Crystal record: BaNiWSnO6 (F-43m)

BaNiWSnO6 was built from BaMnWSnO6 (F-43m) by replacing Mn by Ni.

Method
We optimised the atoms and lattice with plane-wave PBEsol in VASP, keeping the symmetry. We then ran local-orbital PBE+U (SIESTA; U = 4.5 eV on Mn 3d, U = 4.5 eV on Ni 3d) on the result. For comparison we relaxed it with the machine-learned potential SevenNet-l3i5.

Computing times, on virtual CPUs of a shared server
Method | k-points | One run
PBEsol (VASP) | 7×7×7 | not given
PBE+U (SIESTA) | 7×7×7 | 2.9 min on 4 CPUs
SevenNet-l3i5 | n/a | under 1 s on 1 CPU
One run is the wall time to compute the 10-atom cell from scratch, at fixed geometry with those k-points, plus any analysis of its bands, orbitals and charges, which differs between methods.

A machine-learned potential finds that this structure, once disturbed, distorts and gains at least 29 meV per atom. Spin-orbit coupling is left out of the properties listed below, though the crystal holds W. The spins were started parallel, and another order may lie lower.

Properties
Method | Band gap (eV) | Formation energy (eV/atom) | Spin moment per atom (μB) | Volume per atom (Å³)
PBEsol | 0.95 | −1.896 | 0.20 | 12.54
PBE+U | 2.60 | n/a | 0.20 | n/a
SevenNet-l3i5 | n/a | n/a | n/a | 13.30

In PBEsol the valence edge is mainly Ni d and O p; the conduction edge is mainly Ni d.

Stability
At 0 K, SevenNet-l3i5 finds it unstable, with imaginary vibration at the zone centre (down to 140i cm⁻¹).

Structure
Cubic, F-43m (No. 216), with a = 7.946 Å
O 24f (0, 0, 0.257)
Ni 4a (0, 0, 0)
Sn 4d (1/4, 1/4, 3/4)
Ba 4c (1/4, 1/4, 1/4)
W 4b (0, 0, 1/2)

Ni has 6 O at 2.04 Å; W has 6 O at 1.93 Å.